Relaxed structures: ZnSiO3

In ZnSiO3, one Zn atom in 8 was replaced by Cu, Ag or Au. All runs used one cell of 40 atoms, in which the atoms and the lattice relaxed.

Cu substituting for Zn in ZnSiO3 (Ibam), 1 in 8, spin-polarized, relaxed in r2SCAN:
{"group": "C2", "cell": {"a": 10.961, "b": 9.405, "c": 10.932, "beta": 119.95}, "sites": [["Cu", "2a", 0, 0.9282, 0], ["O", "4c", 0.0591, 0.3956, 0.1836], ["O", "4c", 0.061, 0.0032, 0.1861], ["O", "4c", 0.0646, 0.5281, 0.6847], ["O", "4c", 0.0723, 0.8972, 0.6835], ["O", "4c", 0.0817, 0.6316, 0.9167], ["O", "4c", 0.0819, 0.1233, 0.4142], ["O", "4c", 0.166, 0.1291, 0.8351], ["O", "4c", 0.1696, 0.623, 0.3319], ["O", "4c", 0.1822, 0.3526, 0.5657], ["O", "4c", 0.1851, 0.2264, 0.0691], ["O", "4c", 0.1861, 0.727, 0.5622], ["O", "4c", 0.1911, 0.8641, 0.0608], ["Si", "4c", 0.0194, 0.5452, 0.2288], ["Si", "4c", 0.0239, 0.039, 0.7311], ["Si", "4c", 0.2274, 0.2062, 0.5212], ["Si", "4c", 0.2308, 0.7123, 0.0177], ["Zn", "2a", 0, 0.311, 0], ["Zn", "2b", 0, 0.4412, 0.5], ["Zn", "2b", 0, 0.8075, 0.5], ["Zn", "4c", 0.245, 0.3137, 0.2529], ["Zn", "4c", 0.2484, 0.4383, 0.7511]]}

Cu substituting for Zn in ZnSiO3 (Ibam), 1 in 8, spin-polarized, relaxed in PBEsol:
{"group": "C2", "cell": {"a": 10.936, "b": 9.557, "c": 10.944, "beta": 119.81}, "sites": [["Cu", "2b", 0, 0.6747, 0.5], ["O", "4c", 0.0591, 0.1485, 0.6831], ["O", "4c", 0.0618, 0.7489, 0.6852], ["O", "4c", 0.0664, 0.2757, 0.1837], ["O", "4c", 0.0741, 0.6513, 0.183], ["O", "4c", 0.0821, 0.3823, 0.4148], ["O", "4c", 0.0832, 0.8733, 0.9115], ["O", "4c", 0.1651, 0.8792, 0.3371], ["O", "4c", 0.1692, 0.3721, 0.8336], ["O", "4c", 0.1807, 0.0986, 0.0666], ["O", "4c", 0.1837, 0.9788, 0.5706], ["O", "4c", 0.1845, 0.4808, 0.0626], ["O", "4c", 0.1913, 0.6119, 0.5605], ["Si", "4c", 0.0185, 0.2953, 0.73], ["Si", "4c", 0.0237, 0.7889, 0.2327], ["Si", "4c", 0.2279, 0.956, 0.0201], ["Si", "4c", 0.2315, 0.4625, 0.516], ["Zn", "2a", 0, 0.1897, 0], ["Zn", "2a", 0, 0.5638, 0], ["Zn", "2b", 0, 0.0661, 0.5], ["Zn", "4c", 0.2444, 0.0661, 0.7532], ["Zn", "4c", 0.2482, 0.1824, 0.2515]]}
